Relaxed structures: Pt12PdIn3

In Pt12PdIn3, one In atom in 6 (site 1 of 2) was replaced by Mg, Ge or Cd. All runs used one cell of 32 atoms, in which the atoms and the lattice relaxed.

Pt12PdIn3 (P4/mmm), relaxed in r2SCAN:
{"group": "P4/mmm", "cell": {"a": 4.005, "c": 15.886}, "sites": [["In", "1b", 0, 0, 0.5], ["In", "2g", 0, 0, 0.2473], ["Pd", "1a", 0, 0, 0], ["Pt", "1c", 0.5, 0.5, 0], ["Pt", "1d", 0.5, 0.5, 0.5], ["Pt", "2h", 0.5, 0.5, 0.2469], ["Pt", "4i", 0, 0.5, 0.1217], ["Pt", "4i", 0, 0.5, 0.3733]]}

Pt12PdIn3 (P4/mmm), relaxed in PBEsol:
{"group": "P4/mmm", "cell": {"a": 3.982, "c": 15.808}, "sites": [["In", "1b", 0, 0, 0.5], ["In", "2g", 0, 0, 0.2473], ["Pd", "1a", 0, 0, 0], ["Pt", "1c", 0.5, 0.5, 0], ["Pt", "1d", 0.5, 0.5, 0.5], ["Pt", "2h", 0.5, 0.5, 0.2467], ["Pt", "4i", 0, 0.5, 0.1213], ["Pt", "4i", 0, 0.5, 0.3732]]}

Mg substituting for In (site 1 of 2) in Pt12PdIn3 (P4/mmm), 1 in 6, relaxed in r2SCAN:
{"group": "I4/mmm", "cell": {"a": 5.648, "c": 31.698}, "sites": [["In", "2b", 0, 0, 0.5], ["In", "4e", 0, 0, 0.1256], ["In", "4e", 0, 0, 0.3746], ["Mg", "2a", 0, 0, 0], ["Pd", "4e", 0, 0, 0.25], ["Pt", "4c", 0, 0.5, 0], ["Pt", "4d", 0, 0.5, 0.25], ["Pt", "8g", 0, 0.5, 0.1258], ["Pt", "16m", 0.2481, 0.2481, 0.0622], ["Pt", "16m", 0.2499, 0.2499, 0.3112]]}

Mg substituting for In (site 1 of 2) in Pt12PdIn3 (P4/mmm), 1 in 6, relaxed in PBEsol:
{"group": "I4/mmm", "cell": {"a": 5.616, "c": 31.541}, "sites": [["In", "2b", 0, 0, 0.5], ["In", "4e", 0, 0, 0.1257], ["In", "4e", 0, 0, 0.3746], ["Mg", "2a", 0, 0, 0], ["Pd", "4e", 0, 0, 0.25], ["Pt", "4c", 0, 0.5, 0], ["Pt", "4d", 0, 0.5, 0.25], ["Pt", "8g", 0, 0.5, 0.126], ["Pt", "16m", 0.2482, 0.2482, 0.0623], ["Pt", "16m", 0.2499, 0.2499, 0.311]]}

Ge substituting for In (site 1 of 2) in Pt12PdIn3 (P4/mmm), 1 in 6, relaxed in r2SCAN:
{"group": "I4/mmm", "cell": {"a": 5.642, "c": 31.777}, "sites": [["Ge", "2a", 0, 0, 0], ["In", "2b", 0, 0, 0.5], ["In", "4e", 0, 0, 0.1265], ["In", "4e", 0, 0, 0.3745], ["Pd", "4e", 0, 0, 0.2499], ["Pt", "4c", 0, 0.5, 0], ["Pt", "4d", 0, 0.5, 0.25], ["Pt", "8g", 0, 0.5, 0.1254], ["Pt", "16m", 0.2477, 0.2477, 0.062], ["Pt", "16m", 0.2496, 0.2496, 0.3112]]}

Ge substituting for In (site 1 of 2) in Pt12PdIn3 (P4/mmm), 1 in 6, relaxed in PBEsol:
{"group": "I4/mmm", "cell": {"a": 5.612, "c": 31.594}, "sites": [["Ge", "2a", 0, 0, 0], ["In", "2b", 0, 0, 0.5], ["In", "4e", 0, 0, 0.1264], ["In", "4e", 0, 0, 0.3744], ["Pd", "4e", 0, 0, 0.2499], ["Pt", "4c", 0, 0.5, 0], ["Pt", "4d", 0, 0.5, 0.25], ["Pt", "8g", 0, 0.5, 0.1255], ["Pt", "16m", 0.2477, 0.2477, 0.062], ["Pt", "16m", 0.2496, 0.2496, 0.311]]}

Cd substituting for In (site 1 of 2) in Pt12PdIn3 (P4/mmm), 1 in 6, relaxed in r2SCAN:
{"group": "I4/mmm", "cell": {"a": 5.663, "c": 31.738}, "sites": [["Cd", "2a", 0, 0, 0], ["In", "2b", 0, 0, 0.5], ["In", "4e", 0, 0, 0.1259], ["In", "4e", 0, 0, 0.3739], ["Pd", "4e", 0, 0, 0.25], ["Pt", "4c", 0, 0.5, 0], ["Pt", "4d", 0, 0.5, 0.25], ["Pt", "8g", 0, 0.5, 0.1266], ["Pt", "16m", 0.2496, 0.2496, 0.4367], ["Pt", "16m", 0.2499, 0.2499, 0.1891]]}

Cd substituting for In (site 1 of 2) in Pt12PdIn3 (P4/mmm), 1 in 6, relaxed in PBEsol:
{"group": "I4/mmm", "cell": {"a": 5.63, "c": 31.579}, "sites": [["Cd", "2a", 0, 0, 0], ["In", "2b", 0, 0, 0.5], ["In", "4e", 0, 0, 0.1259], ["In", "4e", 0, 0, 0.3739], ["Pd", "4e", 0, 0, 0.25], ["Pt", "4c", 0, 0.5, 0], ["Pt", "4d", 0, 0.5, 0.25], ["Pt", "8g", 0, 0.5, 0.1266], ["Pt", "16m", 0.2498, 0.2498, 0.4367], ["Pt", "16m", 0.25, 0.25, 0.1893]]}
